Relaxed structures: In3Al4P4Sb3

In In3Al4P4Sb3, every Sb atom was replaced by As or Bi. Each began in the structure of In3Al4P4Sb3, and the atoms and the lattice relaxed within its symmetry.

In3Al4P4As3 (R3m), relaxed in r2SCAN (VASP):
{"group": "R3m", "cell": {"a": 4.05, "c": 70.001}, "sites": [["Al", "3a", 0, 0, 0.0024], ["Al", "3a", 0, 0, 0.1429], ["Al", "3a", 0, 0, 0.7132], ["Al", "3a", 0, 0, 0.8537], ["As", "3a", 0, 0, 0.6075], ["As", "3a", 0, 0, 0.748], ["As", "3a", 0, 0, 0.8885], ["In", "3a", 0, 0, 0.2891], ["In", "3a", 0, 0, 0.4296], ["In", "3a", 0, 0, 0.5701], ["P", "3a", 0, 0, 0.0364], ["P", "3a", 0, 0, 0.1768], ["P", "3a", 0, 0, 0.3257], ["P", "3a", 0, 0, 0.4661]]}

In3Al4P4As3 (R3m), relaxed in PBEsol (VASP):
{"group": "R3m", "cell": {"a": 4.045, "c": 69.825}, "sites": [["Al", "3a", 0, 0, 0.1464], ["Al", "3a", 0, 0, 0.2869], ["Al", "3a", 0, 0, 0.8572], ["Al", "3a", 0, 0, 0.9977], ["As", "3a", 0, 0, 0.1114], ["As", "3a", 0, 0, 0.2519], ["As", "3a", 0, 0, 0.3925], ["In", "3a", 0, 0, 0.4298], ["In", "3a", 0, 0, 0.5703], ["In", "3a", 0, 0, 0.7109], ["P", "3a", 0, 0, 0.5339], ["P", "3a", 0, 0, 0.6744], ["P", "3a", 0, 0, 0.8231], ["P", "3a", 0, 0, 0.9636]]}

In3Al4P4Bi3 (R3m), unstable to distortion according to a learned potential, relaxed in PBEsol (VASP):
{"group": "R3m", "cell": {"a": 3.761, "c": 89.915}, "sites": [["Al", "3a", 0, 0, 0.0053], ["Al", "3a", 0, 0, 0.1451], ["Al", "3a", 0, 0, 0.7078], ["Al", "3a", 0, 0, 0.8475], ["Bi", "3a", 0, 0, 0.6112], ["Bi", "3a", 0, 0, 0.739], ["Bi", "3a", 0, 0, 0.879], ["In", "3a", 0, 0, 0.301], ["In", "3a", 0, 0, 0.4394], ["In", "3a", 0, 0, 0.5731], ["P", "3a", 0, 0, 0.0313], ["P", "3a", 0, 0, 0.1718], ["P", "3a", 0, 0, 0.329], ["P", "3a", 0, 0, 0.4694]]}

In3Al4P4Bi3 (R3m), held on the lattice of In3Al4P4Sb3, relaxed in r2SCAN (VASP):
{"group": "R3m", "cell": {"a": 4.173, "c": 72.973}, "sites": [["Al", "3a", 0, 0, 0.1517], ["Al", "3a", 0, 0, 0.2895], ["Al", "3a", 0, 0, 0.8583], ["Al", "3a", 0, 0, 0.9962], ["Bi", "3a", 0, 0, 0.1145], ["Bi", "3a", 0, 0, 0.2526], ["Bi", "3a", 0, 0, 0.3909], ["In", "3a", 0, 0, 0.4293], ["In", "3a", 0, 0, 0.5675], ["In", "3a", 0, 0, 0.7054], ["P", "3a", 0, 0, 0.533], ["P", "3a", 0, 0, 0.671], ["P", "3a", 0, 0, 0.826], ["P", "3a", 0, 0, 0.964]]}

In3Al4P4Bi3 (R3m), held on the lattice of In3Al4P4Sb3, relaxed in PBEsol (VASP):
{"group": "R3m", "cell": {"a": 4.154, "c": 72.728}, "sites": [["Al", "3a", 0, 0, 0.0038], ["Al", "3a", 0, 0, 0.1417], ["Al", "3a", 0, 0, 0.7096], ["Al", "3a", 0, 0, 0.8475], ["Bi", "3a", 0, 0, 0.6093], ["Bi", "3a", 0, 0, 0.747], ["Bi", "3a", 0, 0, 0.8851], ["In", "3a", 0, 0, 0.2952], ["In", "3a", 0, 0, 0.433], ["In", "3a", 0, 0, 0.5707], ["P", "3a", 0, 0, 0.0361], ["P", "3a", 0, 0, 0.1741], ["P", "3a", 0, 0, 0.3295], ["P", "3a", 0, 0, 0.4674]]}
